Computed properties of BaCdF4 (P4/mmm)

This crystal was modelled from BaSrF4 (P4/mmm; itself made from SrF2 by substitution) by replacing Sr by Cd.

We optimised the atoms and lattice with plane-wave PBE in VASP, keeping the symmetry. We then ran G0W0@PBE (VASP) and r2SCAN (Quantum ESPRESSO) on the result. For comparison we relaxed it with the machine-learned potential PET-MAD-S 1.6.

Computing times, on virtual CPUs of a shared server
Method | k-points | One run
PBE (VASP) | 6×6×4 | not given
r2SCAN (Quantum ESPRESSO) | 6×6×4 | 6.5 min on 2 CPUs
HSE06@PBE (GPAW) | 3×3×2 | not given
G0W0@PBE (VASP) | 3×3×2 | not given
PET-MAD-S 1.6 | n/a | under 1 s on 1 CPU
One run is the wall time to compute the 6-atom cell from scratch, at fixed geometry with those k-points, plus any analysis of its bands, orbitals and charges, which differs between methods.

A machine-learned potential finds that this structure, once disturbed, distorts and gains at least 58 meV per atom. The G0W0@PBE gap is rough, as its k-mesh is coarse.

data_BaCdF4
_symmetry_space_group_name_H-M 'P4/mmm'
_symmetry_Int_Tables_number 123
_cell_length_a 4.112
_cell_length_b 4.112
_cell_length_c 5.974
_cell_angle_alpha 90
_cell_angle_beta 90
_cell_angle_gamma 90
loop_
_atom_site_label
_atom_site_fract_x
_atom_site_fract_y
_atom_site_fract_z
F1 0 0.5 0.2239
Cd1 0 0 0
Ba1 0.5 0.5 0.5

Ba has 8 F at 2.64 Å; Cd has 8 F at 2.45 Å.

Property | Method and value
Band gap (eV) | PBE gives 3.80, G0W0@PBE gives 6.44, r2SCAN gives 4.34
Formation energy (eV/atom) | PBE gives −2.981, PET-MAD-S 1.6 gives −3.290
Volume per atom (Å³) | PBE gives 16.84, PET-MAD-S 1.6 gives 16.14
Mean static permittivity | PBE gives 11.7
Harmonic-mean electron mass (m_e) | PBE gives 0.515, r2SCAN gives 0.521
Mean electronic permittivity | PBE gives 2.59
Highest TO phonon at Γ (cm⁻¹) | PBE gives 354, PET-MAD-S 1.6 gives 367

In PBE the gap is indirect; the valence edge is mainly F p.

At 0 K, PBE finds it unstable against strain.